Trigonal P4NI from first principles

This crystal was built from Bi4NI (P3m1; itself made from Bi2Se by substitution) by replacing Bi by As, then replacing As by P.

The geometry is from rev-vdW-DF2 (VASP, 520 eV cutoff) under symmetry constraints.

Computing times, on virtual CPUs of a shared server
Method | k-points | One run
rev-vdW-DF2 (VASP) | 10×10×1 | 4.3 min on 8 CPUs
One run is the wall time to compute the 12-atom cell from scratch, at fixed geometry with those k-points, plus any analysis of its bands, orbitals and charges, which differs between methods.

The cell's proportions changed by 25% as it relaxed. A machine-learned potential finds that this structure, once disturbed, distorts and gains at least 212 meV per atom. The density of states is a broadened average over interpolated bands, and can be 20% or more from the value at the Fermi level itself. The formation energy's elemental references include the I2 molecule and orthorhombic P.

data_P4NI
_symmetry_space_group_name_H-M 'P3m1'
_symmetry_Int_Tables_number 156
_cell_length_a 3.193
_cell_length_b 3.193
_cell_length_c 27.214
_cell_angle_alpha 90
_cell_angle_beta 90
_cell_angle_gamma 120
loop_
_atom_site_label
_atom_site_fract_x
_atom_site_fract_y
_atom_site_fract_z
N1 0.6667 0.3333 0.2298
N2 0 0 0.6431
I1 0.3333 0.6667 0.7747
I2 0 0 0.3611
P1 0.3333 0.6667 0.5341
P2 0.6667 0.3333 0.4879
P3 0.3333 0.6667 0.2551
P4 0.6667 0.3333 0.6683
P5 0.3333 0.6667 0.075
P6 0.6667 0.3333 0.948
P7 0 0 0.1212
P8 0 0 0.9017

Property | rev-vdW-DF2
Formation energy (eV/atom) | 0.268
Volume per atom (Å³) | 20.03
Density of states within 0.4 eV of E_F (states/eV per atom) | 0.24

It has no band gap in rev-vdW-DF2, and the states at the Fermi level are mainly I p and N p. With 13×13×2 k-points in place of 10×10×1, rev-vdW-DF2 gives a density of states within 0.4 eV of E_F of 0.26 states/eV per atom.

At 0 K, local-orbital LDA in the program CP2K finds it unstable, with imaginary vibration at the zone centre (down to 188i cm⁻¹). In rev-vdW-DF2 it is unstable against its elements.